Relaxed structures: TaNiSi

One point defect at a time was put into TaNiSi: Si vacancy; Si-on-Ni antisite; Ni-on-Ta antisite. The perfect cell has 24 atoms. Its lattice was held, and the atoms relaxed.

A neutral Si-on-Ni antisite in TaNiSi (F-43m), 24-atom cell, relaxed in PBEsol (VASP):
{"group": "F-43m", "cell": {"a": 11.222}, "sites": [["Ni", "4b", 0, 0, 0.5], ["Ni", "24g", 0.0008, 0.25, 0.75], ["Si", "4a", 0, 0, 0], ["Si", "16e", 0.1249, 0.1249, 0.3751], ["Si", "16e", 0.1253, 0.1253, 0.8747], ["Ta", "16e", 0.1255, 0.1255, 0.1255], ["Ta", "16e", 0.1267, 0.1267, 0.6267]]}

A neutral Ni-on-Ta antisite in TaNiSi (F-43m), 24-atom cell, relaxed in PBEsol (VASP):
{"group": "F-43m", "cell": {"a": 11.222}, "sites": [["Ni", "4d", 0.25, 0.25, 0.75], ["Ni", "16e", 0.1215, 0.1215, 0.6215], ["Ni", "16e", 0.1253, 0.1253, 0.1253], ["Si", "4a", 0, 0, 0], ["Si", "4b", 0, 0, 0.5], ["Si", "24g", 0.0109, 0.25, 0.75], ["Ta", "4c", 0.25, 0.25, 0.25], ["Ta", "24f", 0, 0, 0.2498]]}
